Relaxed structures from a DFT study of vanadium (V, which isn't a vacancy) on Hf's site in HfO2 (Pca21)

They can include metastable forms and reference structures, such as a clean host or a free molecule. Learned potentials proposed many of the starting structures, and made any amorphous part.

A periodic cell (Hf31O64V, charge -3, net moment 2 μB), relaxed in DD-RSH-CAM:
96
Lattice="10.4923 0 0 5.2462 -10.0601 0 5.2462 0 -10.1175" pbc="T T T"
Hf 15.894 -8.877 -10.115
Hf 18.573 -6.235 -10.107
Hf 15.924 -3.864 -10.103
Hf 10.654 -3.837 -10.111
Hf 13.292 -1.16 -10.107
V 10.797 -8.798 -9.925
O 14.51 -9.873 -8.873
O 19.727 -9.884 -8.865
O 14.533 -4.855 -8.855
O 9.278 -4.836 -8.851
O 11.882 -0.184 -8.866
O 11.891 -5.234 -8.838
O 17.152 -5.218 -8.831
O 6.667 -0.216 -8.797
O 16.451 -7.889 -8.309
O 8.572 -7.184 -8.274
O 13.836 -7.213 -8.325
O 5.951 -2.859 -8.312
O 11.201 -2.849 -8.323
O 8.576 -2.181 -8.324
O 13.827 -2.187 -8.302
O 11.219 -7.861 -8.099
Hf 12.922 -8.877 -7.572
Hf 18.217 -8.906 -7.614
Hf 10.317 -6.188 -7.551
Hf 15.574 -6.204 -7.586
Hf 12.942 -3.86 -7.579
Hf 7.691 -3.843 -7.578
Hf 10.312 -1.167 -7.61
Hf 5.069 -1.14 -7.616
O 9.107 -9.855 -6.323
O 14.339 -9.885 -6.345
O 6.453 -5.225 -6.308
O 11.712 -5.229 -6.29
O 14.328 -4.858 -6.32
O 9.068 -4.84 -6.309
O 6.46 -0.186 -6.295
O 11.731 -0.212 -6.343
O 7.177 -7.892 -5.801
O 15.032 -7.214 -5.799
O 7.16 -2.853 -5.785
O 12.41 -2.865 -5.781
O 4.541 -2.172 -5.782
O 9.782 -2.187 -5.823
O 12.448 -7.913 -5.704
O 9.798 -7.185 -5.731
Hf 15.933 -8.897 -5.081
Hf 8.051 -1.17 -5.063
Hf 13.298 -1.173 -5.056
Hf 10.671 -8.879 -5.042
Hf 8.038 -6.213 -5.035
Hf 13.301 -6.204 -5.028
Hf 5.417 -3.856 -5.044
Hf 10.674 -3.833 -5.034
O 9.29 -9.888 -3.799
O 14.545 -9.874 -3.836
O 6.687 -5.194 -3.785
O 11.92 -5.209 -3.776
O 9.304 -4.857 -3.792
O 14.546 -4.869 -3.784
O 6.671 -0.193 -3.777
O 11.901 -0.162 -3.823
O 5.958 -7.866 -3.306
O 5.95 -2.847 -3.263
O 3.321 -2.171 -3.258
O 8.593 -2.205 -3.312
O 11.186 -7.891 -3.235
O 8.58 -7.211 -3.248
O 13.819 -7.211 -3.243
O 11.197 -2.846 -3.248
Hf 7.651 -8.882 -2.489
Hf 12.945 -8.899 -2.508
Hf 5.065 -6.253 -2.455
Hf 10.323 -6.202 -2.516
Hf 7.698 -3.838 -2.529
Hf 12.938 -3.843 -2.499
Hf 5.066 -1.172 -2.515
Hf 10.323 -1.138 -2.493
O 14.197 -10.031 -1.375
O 9.081 -9.848 -1.267
O 6.445 -5.18 -1.258
O 9.064 -4.854 -1.272
O 3.834 -4.82 -1.257
O 1.266 -0.257 -1.305
O 11.72 -5.254 -1.241
O 6.4 -0.174 -1.25
O 7.184 -7.826 -0.779
O 7.141 -2.833 -0.751
O 12.406 -7.909 -0.709
O 4.507 -7.181 -0.734
O 9.798 -7.185 -0.717
O 1.921 -2.878 -0.704
O 4.515 -2.171 -0.737
O 9.779 -2.212 -0.725
Hf 8.024 -6.202 0.001
Hf 2.75 -1.138 -0.01
